Relaxed structures: TaWSe4

One point defect at a time was put into a sheet of TaWSe4: Se vacancy (next to 1 Ta and 2 W); W vacancy; Ta vacancy. The perfect cell has 36 atoms. Its lattice was held, and the atoms relaxed.

A neutral Se vacancy (next to 1 Ta and 2 W) in a sheet of TaWSe4, 36-atom cell, relaxed in PBE:
35
Lattice="-5.904 10.2188 0 -5.904 -10.2188 0 0 0 16.4103" pbc="T T F"
Se -10.804 1.693 6.454
Se -7.895 3.406 6.53
Se -1.991 3.406 6.53
Se -4.9 5.119 6.454
Se -4.859 -5.012 6.583
Se -7.807 -3.353 6.551
Se -2.086 -3.352 6.551
Se -10.776 -1.703 6.555
Se -7.807 -0.053 6.551
Se -2.086 -0.055 6.551
Se -4.859 1.605 6.583
Ta -6.824 -8.522 8.177
Ta -6.883 -5.091 8.201
W -4.005 -3.228 8.25
Ta -1.009 -1.703 8.21
W -4.005 -0.178 8.25
W -9.838 0.054 8.18
Ta -6.883 1.685 8.201
W -9.868 3.335 8.181
W -3.964 3.478 8.181
Ta -6.824 5.116 8.177
W -3.934 6.759 8.18
Ta -6.677 -1.703 8.259
Se -4.863 -5.095 9.832
Se -10.75 -1.703 9.817
Se -4.863 1.688 9.832
Se -7.905 3.423 9.841
Se -2.001 3.389 9.841
Se -7.876 -3.381 9.864
Se -2.013 -3.405 9.868
Se -7.876 -0.025 9.864
Se -2.013 -0.001 9.868
Se -10.805 1.695 9.897
Se -4.901 5.118 9.897
Se -4.893 -1.703 10.098

A neutral Se vacancy (next to 1 Ta and 2 W) in a sheet of TaWSe4, 36-atom cell, relaxed in r2SCAN:
35
Lattice="-5.8914 10.2027 0 -5.8914 -10.2027 0 0 0 16.4103" pbc="T T F"
Se -10.781 1.69 6.453
Se -4.89 5.112 6.453
Se -4.847 -5.006 6.598
Se -7.794 -3.352 6.573
Se -2.082 -3.345 6.573
Se -10.745 -1.7 6.572
Se -2.082 -0.056 6.573
Se -7.794 -0.049 6.573
Se -4.847 1.605 6.598
Se -7.882 3.405 6.553
Se -1.991 3.397 6.553
Ta -6.78 -8.51 8.177
Ta -6.863 -5.086 8.201
W -4.01 -3.198 8.245
Ta -0.999 -1.7 8.211
W -4.01 -0.203 8.245
W -9.83 0.067 8.181
Ta -6.863 1.685 8.201
W -9.862 3.315 8.18
W -3.971 3.487 8.18
Ta -6.78 5.109 8.177
W -3.938 6.734 8.181
Ta -6.644 -1.7 8.259
Se -4.85 -5.086 9.814
Se -7.861 -3.381 9.844
Se -2.009 -3.4 9.846
Se -10.72 -1.7 9.801
Se -7.861 -0.02 9.844
Se -2.009 -0.001 9.846
Se -4.85 1.685 9.814
Se -7.893 3.42 9.819
Se -2.002 3.382 9.819
Se -10.784 1.693 9.899
Se -4.893 5.109 9.899
Se -4.889 -1.7 10.097

A neutral W vacancy in a sheet of TaWSe4, 36-atom cell, relaxed in PBE:
35
Lattice="-5.904 10.2188 0 -5.904 -10.2188 0 0 0 16.4103" pbc="T T F"
Se -1.789 0 6.363
Se -4.928 -5.15 6.53
Se -7.88 -3.462 6.47
Se -7.882 0 6.544
Se -7.88 3.462 6.47
Se -4.928 5.15 6.53
Se -2.026 -3.336 6.558
Se -10.751 -1.742 6.554
Se -10.751 1.742 6.554
Se -2.026 3.336 6.558
Se -4.899 -1.665 6.69
Se -4.899 1.665 6.69
Ta -6.93 -5.129 8.206
W -3.969 -3.483 8.206
W -9.773 -3.425 8.206
Ta -6.98 -1.789 8.206
Ta -0.946 -1.535 8.206
W -9.864 0 8.206
Ta -0.946 1.535 8.206
Ta -6.98 1.789 8.206
W -9.773 3.425 8.206
W -3.969 3.483 8.206
Ta -6.93 5.129 8.206
Se -4.899 -1.665 9.722
Se -4.899 1.665 9.722
Se -4.928 -5.15 9.882
Se -7.88 -3.462 9.942
Se -2.026 -3.336 9.853
Se -10.751 -1.742 9.858
Se -7.882 0 9.867
Se -10.751 1.742 9.858
Se -2.026 3.336 9.853
Se -7.88 3.462 9.942
Se -4.928 5.15 9.882
Se -1.789 0 10.049

A neutral W vacancy in a sheet of TaWSe4, 36-atom cell, relaxed in r2SCAN:
35
Lattice="-5.8914 10.2027 0 -5.8914 -10.2027 0 0 0 16.4103" pbc="T T F"
Se -1.798 0 6.393
Se -7.857 -3.448 6.481
Se -7.857 3.448 6.481
Se -4.92 -5.156 6.551
Se -2.025 -3.335 6.585
Se -10.725 -1.737 6.574
Se -7.853 0 6.565
Se -10.725 1.737 6.574
Se -2.025 3.335 6.585
Se -4.92 5.156 6.551
Se -4.895 -1.691 6.676
Se -4.895 1.691 6.676
Ta -6.928 -5.098 8.206
W -3.983 -3.482 8.206
W -9.736 -3.416 8.206
Ta -6.943 -1.788 8.206
Ta -0.946 -1.532 8.206
W -9.836 0 8.206
Ta -0.946 1.532 8.206
Ta -6.943 1.788 8.206
W -9.736 3.416 8.206
W -3.983 3.482 8.206
Ta -6.928 5.098 8.206
Se -4.895 -1.691 9.736
Se -4.895 1.691 9.736
Se -2.025 -3.335 9.827
Se -10.725 -1.737 9.838
Se -7.853 0 9.847
Se -10.725 1.737 9.838
Se -2.025 3.335 9.827
Se -4.92 -5.156 9.861
Se -7.857 -3.448 9.931
Se -7.857 3.448 9.931
Se -4.92 5.156 9.861
Se -1.798 0 10.019

A neutral Ta vacancy in a sheet of TaWSe4, 36-atom cell, relaxed in PBE:
35
Lattice="-5.904 10.2188 0 -5.904 -10.2188 0 0 0 16.4103" pbc="T T F"
Se -2.023 -3.426 6.42
Se -2.023 0.02 6.42
Se -7.845 -3.392 6.496
Se -7.845 -0.014 6.496
Se -7.894 3.417 6.516
Se -1.99 3.396 6.516
Se -4.916 -5.141 6.561
Se -10.772 -1.703 6.594
Se -4.814 -1.703 6.596
Se -10.814 1.657 6.589
Se -4.916 1.735 6.561
Se -4.91 5.155 6.589
Ta -6.944 -5.118 8.206
W -3.787 -3.506 8.206
W -9.764 -3.369 8.206
Ta -6.847 -1.703 8.206
W -9.764 -0.037 8.206
W -3.787 0.1 8.206
Ta -1.126 1.591 8.206
Ta -6.944 1.712 8.206
W -9.806 3.397 8.206
W -3.902 3.415 8.206
Ta -7.03 5.221 8.206
Se -10.772 -1.703 9.818
Se -4.814 -1.703 9.816
Se -10.814 1.657 9.823
Se -4.91 5.155 9.823
Se -4.916 -5.141 9.851
Se -7.845 -3.392 9.916
Se -7.845 -0.014 9.916
Se -4.916 1.735 9.851
Se -7.894 3.417 9.896
Se -1.99 3.396 9.896
Se -2.023 -3.426 9.992
Se -2.023 0.02 9.992

A neutral Ta vacancy in a sheet of TaWSe4, 36-atom cell, relaxed in r2SCAN:
35
Lattice="-5.8914 10.2027 0 -5.8914 -10.2027 0 0 0 16.4103" pbc="T T F"
Se -2.026 -3.442 6.419
Se -2.026 0.041 6.419
Se -7.819 -3.385 6.515
Se -7.819 -0.016 6.515
Se -7.88 3.404 6.533
Se -1.989 3.398 6.533
Se -4.911 -5.145 6.583
Se -10.73 -1.7 6.593
Se -4.787 -1.7 6.621
Se -10.798 1.641 6.608
Se -4.911 1.744 6.583
Se -4.907 5.161 6.608
Ta -6.94 -5.114 8.206
W -3.756 -3.522 8.206
W -9.739 -3.351 8.206
Ta -6.831 -1.7 8.206
W -9.739 -0.05 8.206
W -3.756 0.121 8.206
Ta -1.146 1.586 8.206
Ta -6.94 1.713 8.206
W -9.786 3.38 8.206
W -3.895 3.422 8.206
Ta -7.037 5.215 8.206
Se -4.911 -5.145 9.829
Se -10.73 -1.7 9.819
Se -4.787 -1.7 9.791
Se -10.798 1.641 9.804
Se -4.911 1.744 9.829
Se -4.907 5.161 9.804
Se -7.819 -3.385 9.897
Se -7.819 -0.016 9.897
Se -7.88 3.404 9.879
Se -1.989 3.398 9.879
Se -2.026 -3.442 9.993
Se -2.026 0.041 9.993
